Relaxed structures: Mg4Se3Te

One point defect at a time was put into Mg4Se3Te: Mg vacancy (site 1 of 4); Mg vacancy (site 2 of 4); Se-on-Mg antisite (site 2 of 4). The perfect cell has 32 atoms. Its lattice was held, and the atoms relaxed.

A neutral Mg vacancy (site 1 of 4) in Mg4Se3Te (Cm), 32-atom cell, spin-polarized, relaxed in PBEsol (VASP):
31
Lattice="-5.8038 -2.1444 -7.2935 -7.1044 6.4333 0.0086 1.3005 8.5778 -7.3021" pbc="T T T"
Te -5.62 6.437 -12.821
Mg -8.601 10.764 -12.836
Mg -5.054 4.357 -10.925
Mg -5.045 8.518 -10.926
Se -9.573 6.421 -10.47
Se -2.53 8.572 -10.434
Se -9.638 10.734 -10.448
Mg -9.014 4.293 -9.053
Mg -1.858 6.426 -9.094
Mg -9.007 8.578 -9.129
Se -6.427 4.342 -8.746
Se -6.437 8.529 -8.75
Se -6.491 12.924 -8.425
Mg -5.77 2.184 -7.446
Mg -5.753 6.434 -7.402
Mg -5.785 10.677 -7.432
Se -3.243 2.151 -6.899
Se -10.385 4.305 -6.874
Se -3.243 6.413 -6.873
Se -3.263 10.72 -6.882
Mg -2.681 8.577 -5.56
Mg -2.794 4.273 -5.471
Mg -9.901 6.407 -5.511
Te -7.136 2.228 -4.999
Te -7.135 6.437 -4.986
Te -7.142 10.641 -4.976
Mg -6.417 4.343 -3.269
Mg -6.356 8.512 -3.291
Se -3.849 4.289 -3.1
Mg -3.159 2.141 -1.782
Se -0.663 2.095 -1.174

A neutral Mg vacancy (site 2 of 4) in Mg4Se3Te (Cm), 32-atom cell, relaxed in PBEsol (VASP):
31
Lattice="-5.8038 -2.1444 -7.2935 -7.1044 6.4333 0.0086 1.3005 8.5778 -7.3021" pbc="T T T"
Mg -8.564 10.83 -12.837
Te -5.806 6.644 -12.271
Mg -5.06 4.266 -10.936
Mg -5.015 8.777 -10.659
Se -9.628 10.729 -10.464
Se -9.594 6.382 -10.431
Se -2.489 8.631 -10.436
Mg -8.996 4.151 -9.192
Mg -1.875 6.434 -9.062
Mg -9.006 8.575 -9.125
Se -6.424 4.284 -8.784
Se -6.483 12.85 -8.741
Se -6.455 8.594 -8.569
Mg -5.703 2.231 -7.438
Mg -5.749 6.346 -7.431
Mg -5.744 10.84 -7.416
Mg -5.864 14.906 -7.444
Se -10.433 4.285 -6.992
Se -3.189 2.108 -6.86
Se -3.191 10.785 -6.879
Se -3.249 6.422 -6.836
Mg -9.901 6.321 -5.532
Mg -2.749 8.615 -5.521
Mg -2.743 4.264 -5.396
Te -7.097 2.857 -4.995
Te -7.126 5.722 -4.979
Te -7.072 10.486 -4.998
Mg -6.317 8.386 -3.336
Se -3.971 4.28 -3.194
Mg -3.194 2.283 -1.87
Se -0.661 2.159 -1.271

A neutral Se-on-Mg antisite (site 2 of 4) in Mg4Se3Te (Cm), 32-atom cell, relaxed in PBEsol (VASP):
32
Lattice="-5.8038 -2.1444 -7.2935 -7.1044 6.4333 0.0086 1.3005 8.5778 -7.3021" pbc="T T T"
Mg -8.622 10.841 -12.785
Te -5.826 6.447 -12.359
Mg -5.107 4.282 -10.84
Mg -5.06 8.555 -10.766
Se -9.699 6.453 -10.462
Se -2.523 8.612 -10.507
Se -9.662 10.745 -10.442
Mg -9.015 4.331 -9.161
Mg -2.001 6.482 -9.174
Mg -9.01 8.581 -9.152
Se -6.48 4.364 -8.686
Se -6.478 8.592 -8.665
Se -6.604 12.864 -8.484
Mg -5.731 2.253 -7.475
Mg -5.661 10.705 -7.462
Mg -5.866 6.485 -7.314
Se -3.247 2.196 -6.941
Se -10.347 4.341 -6.933
Se -3.298 6.514 -6.934
Se -3.16 10.793 -6.838
Mg -2.689 4.357 -5.647
Mg -9.763 6.505 -5.545
Mg -2.763 8.604 -5.489
Te -7.085 10.7 -5.068
Te -7.113 2.149 -4.991
Te -7.139 6.239 -4.946
Mg -6.468 8.476 -3.576
Se -3.584 4.248 -3.2
Se -6.134 3.597 -2.967
Mg -3.192 2.117 -1.804
Se -0.648 2.217 -1.339
Mg -7.047 6.511 -0.14
